Relaxed structures: CoCl2

In CoCl2, one Co atom in 10 was replaced by Ga, In or Bi. All runs used one cell of 30 atoms, in which the atoms and the lattice relaxed.

CoCl2 (I-42d), spin-polarized, relaxed in PBE (VASP):
{"group": "I-42d", "cell": {"a": 5.794, "c": 9.937}, "sites": [["Cl", "8d", 0.2051, 0.75, 0.125], ["Co", "4a", 0, 0, 0]]}

Ga substituting for Co in CoCl2 (I-42d), 1 in 10, spin-polarized, relaxed in PBE (VASP):
{"group": "I-4", "cell": {"a": 13.024, "c": 9.933}, "sites": [["Cl", "8g", 0.0294, 0.1418, 0.6237], ["Cl", "8g", 0.0443, 0.6701, 0.8759], ["Cl", "8g", 0.0612, 0.6291, 0.3763], ["Cl", "8g", 0.0653, 0.1597, 0.1257], ["Cl", "8g", 0.2344, 0.7449, 0.6257], ["Co", "2b", 0, 0, 0.5], ["Co", "8g", 0.1002, 0.2942, 0.9908], ["Co", "8g", 0.1022, 0.8022, 0.751], ["Ga", "2c", 0, 0.5, 0.25]]}

In substituting for Co in CoCl2 (I-42d), 1 in 10, spin-polarized, relaxed in PBE (VASP):
{"group": "I-4", "cell": {"a": 13.167, "c": 10.098}, "sites": [["Cl", "8g", 0.0233, 0.14, 0.6239], ["Cl", "8g", 0.0364, 0.6728, 0.8712], ["Cl", "8g", 0.0705, 0.1573, 0.1137], ["Cl", "8g", 0.0708, 0.639, 0.3909], ["Cl", "8g", 0.2391, 0.7465, 0.642], ["Co", "2b", 0, 0, 0.5], ["Co", "8g", 0.1027, 0.803, 0.7554], ["Co", "8g", 0.1083, 0.29, 0.981], ["In", "2c", 0, 0.5, 0.25]]}

Bi substituting for Co in CoCl2 (I-42d), 1 in 10, spin-polarized, relaxed in PBE (VASP):
{"group": "I-4", "cell": {"a": 12.996, "c": 10.305}, "sites": [["Bi", "2c", 0, 0.5, 0.25], ["Cl", "8g", 0.0219, 0.1401, 0.6253], ["Cl", "8g", 0.0378, 0.6724, 0.87], ["Cl", "8g", 0.066, 0.6486, 0.4056], ["Cl", "8g", 0.068, 0.1605, 0.1152], ["Cl", "8g", 0.2444, 0.7469, 0.646], ["Co", "2b", 0, 0, 0.5], ["Co", "8g", 0.1055, 0.8039, 0.756], ["Co", "8g", 0.1086, 0.2898, 0.9779]]}
